Relaxed structures: Pd4Cu3As

One point defect at a time was put into Pd4Cu3As: Cu vacancy (next to 4 As, 2 Cu and 8 Pd); Pd-on-As antisite. The perfect cell has 32 atoms. Its lattice was held, and the atoms relaxed.

A neutral Cu vacancy (next to 4 As, 2 Cu and 8 Pd) in Pd4Cu3As (I4/mmm), 32-atom cell, relaxed in r2SCAN:
{"group": "I4/mmm", "cell": {"a": 6.21, "c": 22.679}, "sites": [["As", "4c", 0, 0.5, 0], ["As", "4e", 0, 0, 0.2458], ["Cu", "2b", 0, 0, 0.5], ["Cu", "4d", 0, 0.5, 0.25], ["Cu", "4e", 0, 0, 0.1269], ["Cu", "4e", 0, 0, 0.3815], ["Cu", "8g", 0, 0.5, 0.1264], ["Pd", "16m", 0.2427, 0.2427, 0.0612], ["Pd", "16m", 0.2432, 0.2432, 0.3122]]}

A neutral Cu vacancy (next to 4 As, 2 Cu and 8 Pd) in Pd4Cu3As (I4/mmm), 32-atom cell, relaxed in PBEsol:
{"group": "I4/mmm", "cell": {"a": 6.168, "c": 22.55}, "sites": [["As", "4c", 0, 0.5, 0], ["As", "4e", 0, 0, 0.2453], ["Cu", "2b", 0, 0, 0.5], ["Cu", "4d", 0, 0.5, 0.25], ["Cu", "4e", 0, 0, 0.1273], ["Cu", "4e", 0, 0, 0.3821], ["Cu", "8g", 0, 0.5, 0.1265], ["Pd", "16m", 0.2418, 0.2418, 0.0612], ["Pd", "16m", 0.2421, 0.2421, 0.3122]]}

A neutral Pd-on-As antisite in Pd4Cu3As (I4/mmm), 32-atom cell, relaxed in r2SCAN:
{"group": "I4/mmm", "cell": {"a": 6.21, "c": 22.679}, "sites": [["As", "2b", 0, 0, 0.5], ["As", "4d", 0, 0.5, 0.25], ["Cu", "4c", 0, 0.5, 0], ["Cu", "4e", 0, 0, 0.1188], ["Cu", "4e", 0, 0, 0.2539], ["Cu", "4e", 0, 0, 0.3671], ["Cu", "8g", 0, 0.5, 0.1229], ["Pd", "2a", 0, 0, 0], ["Pd", "16m", 0.2368, 0.2368, 0.4369], ["Pd", "16m", 0.2419, 0.2419, 0.1882]]}

A neutral Pd-on-As antisite in Pd4Cu3As (I4/mmm), 32-atom cell, relaxed in PBEsol:
{"group": "I4/mmm", "cell": {"a": 6.168, "c": 22.55}, "sites": [["As", "2b", 0, 0, 0.5], ["As", "4d", 0, 0.5, 0.25], ["Cu", "4c", 0, 0.5, 0], ["Cu", "4e", 0, 0, 0.1188], ["Cu", "4e", 0, 0, 0.2541], ["Cu", "4e", 0, 0, 0.3671], ["Cu", "8g", 0, 0.5, 0.1229], ["Pd", "2a", 0, 0, 0], ["Pd", "16m", 0.2371, 0.2371, 0.437], ["Pd", "16m", 0.2416, 0.2416, 0.1882]]}
